Relaxed structures: NaAlSi

The amount of Mg in NaAlSi was varied, by putting it in place of one Na atom in cells of 48, 24 and 12 atoms. In each cell the atoms and the lattice relaxed.

NaAlSi (P4/nmm), relaxed in r2SCAN (VASP):
{"group": "P4/nmm", "origin": 2, "cell": {"a": 4.107, "c": 7.311}, "sites": [["Al", "2a", 0.25, 0.75, 0], ["Na", "2c", 0.25, 0.25, 0.3615], ["Si", "2c", 0.25, 0.25, 0.7918]]}

NaAlSi (P4/nmm), relaxed in LDA (CP2K):
{"group": "P4/nmm", "origin": 2, "cell": {"a": 4.063, "c": 7.223}, "sites": [["Al", "2a", 0.25, 0.75, 0], ["Na", "2c", 0.25, 0.25, 0.3651], ["Si", "2c", 0.25, 0.25, 0.7906]]}

Mg substituting for Na in NaAlSi (P4/nmm), 6.25% Mg, relaxed in r2SCAN (VASP):
{"group": "I4mm", "cell": {"a": 11.658, "c": 14.384}, "sites": [["Al", "8c", 0.1243, 0.1243, 0.3738], ["Al", "8c", 0.1249, 0.1249, 0.8716], ["Al", "16e", 0.1263, 0.3731, 0.3771], ["Mg", "2a", 0, 0, 0.5501], ["Na", "2a", 0, 0, 0.0551], ["Na", "4b", 0, 0.5, 0.0555], ["Na", "8c", 0.2496, 0.2496, 0.0557], ["Na", "8d", 0, 0.2498, 0.1945], ["Na", "8d", 0, 0.2506, 0.695], ["Si", "2a", 0, 0, 0.269], ["Si", "2a", 0, 0, 0.7631], ["Si", "4b", 0, 0.5, 0.2751], ["Si", "8c", 0.2489, 0.2489, 0.2699], ["Si", "8d", 0, 0.2439, 0.4823], ["Si", "8d", 0, 0.2477, 0.9784]]}

Mg substituting for Na in NaAlSi (P4/nmm), 6.25% Mg, relaxed in PBEsol (VASP):
{"group": "I4mm", "cell": {"a": 11.641, "c": 14.378}, "sites": [["Al", "8c", 0.1242, 0.1242, 0.3742], ["Al", "8c", 0.1248, 0.1248, 0.8709], ["Al", "16e", 0.126, 0.3729, 0.3773], ["Mg", "2a", 0, 0, 0.5505], ["Na", "2a", 0, 0, 0.0555], ["Na", "4b", 0, 0.5, 0.0565], ["Na", "8c", 0.2491, 0.2491, 0.0569], ["Na", "8d", 0, 0.2495, 0.1931], ["Na", "8d", 0, 0.2522, 0.6944], ["Si", "2a", 0, 0, 0.2684], ["Si", "2a", 0, 0, 0.7616], ["Si", "4b", 0, 0.5, 0.2744], ["Si", "8c", 0.2486, 0.2486, 0.2692], ["Si", "8d", 0, 0.2439, 0.4835], ["Si", "8d", 0, 0.2475, 0.9788]]}

Mg substituting for Na in NaAlSi (P4/nmm), 6.25% Mg, relaxed in LDA (CP2K):
{"group": "I4mm", "cell": {"a": 11.524, "c": 14.251}, "sites": [["Al", "8c", 0.1241, 0.1241, 0.3741], ["Al", "8c", 0.125, 0.125, 0.8709], ["Al", "16e", 0.1259, 0.3729, 0.3772], ["Mg", "2a", 0, 0, 0.5563], ["Na", "2a", 0, 0, 0.0566], ["Na", "4b", 0, 0.5, 0.0572], ["Na", "8c", 0.2495, 0.2495, 0.0583], ["Na", "8d", 0, 0.2498, 0.1912], ["Na", "8d", 0, 0.253, 0.6938], ["Si", "2a", 0, 0, 0.2685], ["Si", "2a", 0, 0, 0.7625], ["Si", "4b", 0, 0.5, 0.2742], ["Si", "8c", 0.2486, 0.2486, 0.2693], ["Si", "8d", 0, 0.2444, 0.483], ["Si", "8d", 0, 0.2475, 0.9784]]}

Mg substituting for Na in NaAlSi (P4/nmm), 12.5% Mg, relaxed in r2SCAN (VASP):
{"group": "I4mm", "cell": {"a": 8.208, "c": 14.376}, "sites": [["Al", "8d", 0, 0.2479, 0.5028], ["Al", "8d", 0, 0.2547, 0.9969], ["Mg", "2a", 0, 0, 0.3304], ["Na", "2a", 0, 0, 0.8196], ["Na", "4b", 0, 0.5, 0.3172], ["Na", "8c", 0.247, 0.247, 0.1807], ["Si", "2a", 0, 0, 0.1019], ["Si", "2a", 0, 0, 0.6089], ["Si", "4b", 0, 0.5, 0.1052], ["Si", "8c", 0.2442, 0.2442, 0.3932]]}

Mg substituting for Na in NaAlSi (P4/nmm), 12.5% Mg, relaxed in PBEsol (VASP):
{"group": "I4mm", "cell": {"a": 8.194, "c": 14.37}, "sites": [["Al", "8d", 0, 0.2481, 0.5025], ["Al", "8d", 0, 0.2543, 0.9971], ["Mg", "2a", 0, 0, 0.3284], ["Na", "2a", 0, 0, 0.8192], ["Na", "4b", 0, 0.5, 0.317], ["Na", "8c", 0.2479, 0.2479, 0.1816], ["Si", "2a", 0, 0, 0.1033], ["Si", "2a", 0, 0, 0.6093], ["Si", "4b", 0, 0.5, 0.106], ["Si", "8c", 0.2442, 0.2442, 0.3923]]}

Mg substituting for Na in NaAlSi (P4/nmm), 12.5% Mg, relaxed in LDA (CP2K):
{"group": "I4mm", "cell": {"a": 8.123, "c": 14.209}, "sites": [["Al", "8d", 0, 0.2482, 0.5024], ["Al", "8d", 0, 0.254, 0.9978], ["Mg", "2a", 0, 0, 0.319], ["Na", "2a", 0, 0, 0.8188], ["Na", "4b", 0, 0.5, 0.3165], ["Na", "8c", 0.25, 0.25, 0.1826], ["Si", "2a", 0, 0, 0.1042], ["Si", "2a", 0, 0, 0.6088], ["Si", "4b", 0, 0.5, 0.1062], ["Si", "8c", 0.245, 0.245, 0.3932]]}

Mg substituting for Na in NaAlSi (P4/nmm), 25% Mg, relaxed in r2SCAN (VASP):
12
Lattice="-4.1186 4.1186 0 -4.1186 -4.1186 0 4.1186 0 6.9953" pbc="T T T"
Si -2.059 0 1.45
Si -6.178 0 1.576
Na -4.119 -2.059 2.514
Na -4.119 2.059 2.514
Na -2.059 0 4.428
Mg 2.059 0 4.563
Si 0 -2.059 5.47
Si 0 2.059 5.47
Al -2.059 -2.041 6.994
Al -4.1 0 6.994
Al -0.018 0 6.994
Al -2.059 2.041 6.994

Mg substituting for Na in NaAlSi (P4/nmm), 25% Mg, relaxed in PBEsol (VASP):
12
Lattice="-4.1113 4.1113 0 -4.1113 -4.1113 0 4.1113 0 7.0012" pbc="T T T"
Al -6.167 -2.033 -0.001
Al -8.2 0 -0.001
Al -4.133 0 -0.001
Al -6.167 2.033 -0.001
Si -2.056 0 1.456
Si -6.167 0 1.593
Na -4.111 -2.056 2.525
Na -4.111 2.056 2.525
Na -2.056 0 4.423
Mg 2.056 0 4.559
Si 0 -2.056 5.463
Si 0 2.056 5.463

Mg substituting for Na in NaAlSi (P4/nmm), 25% Mg, relaxed in LDA (CP2K):
12
Lattice="-4.0749 4.0749 0 -4.0749 -4.0749 0 4.0749 0 6.9431" pbc="T T T"
Al -6.112 -2.021 0.004
Al -8.133 0 0.004
Al -4.091 0 0.004
Al -6.112 2.021 0.004
Si -2.037 0 1.451
Si -6.112 0 1.561
Na -4.075 -2.037 2.517
Na -4.075 2.037 2.517
Na -2.037 0 4.39
Mg 2.037 0 4.451
Si 0 -2.037 5.434
Si 0 2.037 5.434
